Relaxed structures: BaNbO3

In BaNbO3, one Nb atom in 8 was replaced by V or Sb. All runs used one cell of 40 atoms, in which the atoms and the lattice relaxed.

BaNbO3 (P63/mmc), relaxed in r2SCAN:
{"group": "P6_3/mmc", "cell": {"a": 5.975, "c": 9.414}, "sites": [["Ba", "2a", 0, 0, 0], ["Ba", "2d", "1/3", "2/3", 0.75], ["Nb", "4f", "1/3", "2/3", 0.1188], ["O", "6g", 0, 0.5, 0], ["O", "6h", 0.1736, 0.3472, 0.25]]}

BaNbO3 (P63/mmc), relaxed in PBEsol:
{"group": "P6_3/mmc", "cell": {"a": 5.914, "c": 9.389}, "sites": [["Ba", "2a", 0, 0, 0], ["Ba", "2d", "1/3", "2/3", 0.75], ["Nb", "4f", "1/3", "2/3", 0.1173], ["O", "6g", 0, 0.5, 0], ["O", "6h", 0.1727, 0.3454, 0.25]]}

BaNbO3 (P63/mmc), relaxed in r2SCAN+D3(BJ):
{"group": "P6_3/mmc", "cell": {"a": 5.951, "c": 9.392}, "sites": [["Ba", "2a", 0, 0, 0], ["Ba", "2c", "1/3", "2/3", 0.25], ["Nb", "4f", "1/3", "2/3", 0.6187], ["O", "6g", 0, 0.5, 0], ["O", "6h", 0.1729, 0.3458, 0.75]]}

V substituting for Nb in BaNbO3 (P63/mmc), 1 in 8, spin-polarized, relaxed in r2SCAN:
40
Lattice="5.9209 0 0 -2.9605 5.1277 0 0 0 19.1511" pbc="T T T"
Nb 2.96 1.709 1
O 1.649 0.952 2.346
O 4.272 0.952 2.346
O 2.96 3.223 2.346
Ba 0 3.418 2.426
Nb 2.96 1.709 3.811
O 2.96 0.031 4.767
O 1.507 2.548 4.767
O 4.414 2.548 4.767
Ba 0 0 5.143
V 0 3.418 5.851
Ba 2.96 1.709 7.281
O 0 1.84 7.253
O -1.367 4.208 7.253
O 1.367 4.208 7.253
Nb 0 3.418 8.443
O -1.464 2.573 9.615
O 1.464 2.573 9.615
O 0 5.109 9.615
Ba 0 0 9.678
Nb 2.96 1.709 10.74
O 1.528 0.882 11.973
O 4.393 0.882 11.973
Ba 0 3.418 11.993
O 2.96 3.364 11.973
Nb 2.96 1.709 13.214
O 2.96 0 14.345
O -1.48 2.564 14.345
O 1.48 2.564 14.345
Ba 0 0 14.35
Nb 0 3.418 15.481
Ba 2.96 1.709 16.654
O 0 1.762 16.709
O -1.435 4.247 16.709
O 1.435 4.247 16.709
Nb 0 3.418 17.967
Ba 0 0 19.01
O 2.96 0.02 19.086
O 1.498 2.554 19.086
O 4.423 2.554 19.086

V substituting for Nb in BaNbO3 (P63/mmc), 1 in 8, spin-polarized, relaxed in PBEsol (doubtful):
40
Lattice="5.8705 0 0 -2.9353 5.084 0 0 0 18.8942" pbc="T T T"
Nb 2.935 1.695 1.043
O 1.615 0.933 2.372
O 4.255 0.933 2.372
O 2.935 3.219 2.372
Ba 0 3.389 2.456
Nb 2.935 1.695 3.807
O -1.462 2.545 4.769
O 1.462 2.545 4.769
O 0 5.078 4.769
Ba 0 0 5.018
V 0 3.389 5.829
O 0 1.779 7.08
O -1.394 4.194 7.08
O 1.394 4.194 7.08
Ba 2.935 1.695 7.159
Nb 0 3.389 8.254
O -1.462 2.545 9.439
O 1.462 2.545 9.439
O 0 5.078 9.439
Ba 0 0 9.48
Nb 2.935 1.695 10.548
O 1.508 0.871 11.79
O 4.363 0.871 11.79
O 2.935 3.343 11.79
Ba 0 3.389 11.767
Nb 2.935 1.695 13.033
Ba 0 0 14.102
O -1.465 2.543 14.153
O 1.465 2.543 14.153
O 0 5.081 14.153
Nb 0 3.389 15.261
Ba 2.935 1.695 16.446
O 0 1.743 16.514
O -1.426 4.212 16.514
O 1.426 4.212 16.514
Nb 0 3.389 17.766
Ba 0 0 18.738
O 2.935 0.015 18.87
O 1.481 2.534 18.87
O 4.39 2.534 18.87

V substituting for Nb in BaNbO3 (P63/mmc), 1 in 8, spin-polarized, relaxed in r2SCAN+D3(BJ):
40
Lattice="5.8964 0 0 -2.9482 5.1064 0 0 0 19.0947" pbc="T T T"
Nb 2.948 1.702 1
O 1.633 0.943 2.346
O 4.264 0.943 2.346
O 2.948 3.221 2.346
Ba 0 3.404 2.42
Nb 2.948 1.702 3.799
O 2.948 0.027 4.758
O 1.498 2.54 4.758
O 4.399 2.54 4.758
Ba 0 0 5.101
V 0 3.404 5.834
O 0 1.824 7.23
O -1.369 4.194 7.23
O 1.369 4.194 7.23
Ba 2.948 1.702 7.25
Nb 0 3.404 8.413
Ba 0 0 9.635
O -1.458 2.563 9.584
O 1.458 2.563 9.584
O 0 5.088 9.584
Nb 2.948 1.702 10.706
O 1.517 0.876 11.935
O 4.38 0.876 11.935
O 2.948 3.355 11.935
Ba 0 3.404 11.956
Nb 2.948 1.702 13.175
Ba 0 0 14.313
O 2.948 0 14.301
O -1.474 2.553 14.301
O 1.474 2.553 14.301
Nb 0 3.404 15.438
Ba 2.948 1.702 16.61
O 0 1.748 16.659
O -1.435 4.233 16.659
O 1.435 4.233 16.659
Nb 0 3.404 17.919
Ba 0 0 18.971
O 2.948 0.019 19.034
O 1.49 2.544 19.034
O 4.406 2.544 19.034

Sb substituting for Nb in BaNbO3 (P63/mmc), 1 in 8, relaxed in r2SCAN:
40
Lattice="5.9688 0 -0.0025 -2.9844 5.1693 0 -0.0084 -0.0047 19.8938" pbc="T T T"
Nb 2.983 1.728 0.949
Ba -0.001 3.453 2.089
O 1.613 0.808 2.248
O 4.466 1.001 2.244
O 2.871 3.377 2.244
Nb 2.985 1.73 3.445
Ba 0 0.007 4.205
O -1.502 2.713 4.546
O 1.398 2.522 4.551
O 0.111 5.13 4.553
Sb 0 3.453 5.68
Ba 2.969 1.72 7.921
O -0.268 1.835 8.049
O -1.28 4.467 8.048
O 1.507 4.027 8.058
Nb -0.017 3.442 8.984
Ba 2.967 5.166 10.182
O 1.4 2.456 10.334
O 4.386 2.705 10.326
O 0.124 5.164 10.332
Nb 2.967 1.72 11.372
Ba -0.017 3.443 12.557
O 1.618 0.765 12.696
O 4.47 1.028 12.692
O 2.818 3.367 12.693
Nb 2.97 1.72 13.856
Ba 5.954 -0.003 14.834
O 1.42 2.496 15.046
O -1.551 2.676 15.046
O 0.091 5.159 15.045
Nb -0.013 3.444 16.099
Ba 2.972 1.722 17.295
O -0.135 1.796 17.411
O 1.477 4.164 17.409
O -1.379 4.375 17.41
Nb -0.011 3.446 18.584
Ba -0.011 0 19.519
O 3.063 0.011 19.766
O 1.446 2.501 19.766
O 4.412 2.657 19.765

Sb substituting for Nb in BaNbO3 (P63/mmc), 1 in 8, relaxed in PBEsol:
40
Lattice="5.918 0.0001 -0.0003 -2.9589 5.1249 0.0002 -0.0011 0.0001 19.706" pbc="T T T"
Nb 2.954 1.711 0.967
Ba -0.005 3.42 2.119
O 1.618 0.751 2.245
O 4.453 1.034 2.244
O 2.79 3.348 2.244
Nb 2.955 1.712 3.472
Ba 5.913 0.003 4.169
O -1.547 2.731 4.549
O 1.365 2.429 4.553
O 0.171 5.102 4.553
Sb -0.005 3.42 5.724
Ba 2.953 1.711 7.794
O -0.293 1.826 7.928
O 1.516 3.967 7.927
O -1.242 4.464 7.927
Nb -0.006 3.419 8.906
Ba 5.911 0.003 10.047
O 1.385 2.425 10.201
O -1.566 2.711 10.2
O 0.158 5.123 10.2
Nb 2.952 1.711 11.249
Ba -0.007 3.419 12.441
O 1.632 0.734 12.546
O 4.458 1.056 12.545
O 2.766 3.343 12.546
Nb 2.952 1.711 13.747
Ba 5.911 0.003 14.705
O 3.081 0 14.886
O 1.406 2.455 14.886
O 4.369 2.678 14.886
Nb -0.007 3.419 15.957
Ba 2.952 1.711 17.161
O -0.162 1.78 17.233
O 1.49 4.105 17.233
O -1.349 4.373 17.233
Nb -0.007 3.419 18.455
Ba 5.911 0.003 19.335
O 3.069 0.006 19.583
O 1.418 2.462 19.583
O 4.37 2.664 19.583

Sb substituting for Nb in BaNbO3 (P63/mmc), 1 in 8, relaxed in r2SCAN+D3(BJ):
40
Lattice="5.9429 -0.0001 0 -2.9715 5.1469 0.0002 0 0.0008 19.749" pbc="T T T"
Nb 2.966 1.718 0.965
Ba -0.006 3.434 2.108
O 1.593 0.797 2.247
O 4.449 0.99 2.248
O 2.855 3.367 2.248
Nb 2.965 1.718 3.454
Ba 5.937 0.002 4.234
O 1.389 2.496 4.552
O -1.516 2.694 4.553
O 0.108 5.111 4.554
Sb -0.006 3.433 5.693
Ba 2.966 1.719 7.802
O -0.243 1.828 7.948
O 1.504 4.032 7.95
O -1.278 4.443 7.948
Nb -0.006 3.434 8.907
Ba 5.937 0.003 10.097
O 1.407 2.463 10.225
O -1.553 2.696 10.225
O 0.128 5.144 10.225
Nb 2.965 1.719 11.27
Ba -0.006 3.435 12.464
O 1.61 0.773 12.579
O 4.463 1.018 12.579
O 2.825 3.366 12.579
Nb 2.966 1.72 13.747
Ba 5.937 0.004 14.746
O 1.425 2.494 14.926
O -1.536 2.667 14.925
O 0.094 5.145 14.926
Nb -0.005 3.435 15.984
Ba 2.966 1.719 17.184
O -0.121 1.786 17.283
O 1.481 4.159 17.283
O -1.376 4.36 17.283
Nb -0.005 3.435 18.46
Ba 5.938 0.004 19.418
O 3.055 0.013 19.632
O 1.444 2.495 19.632
O 4.399 2.65 19.633
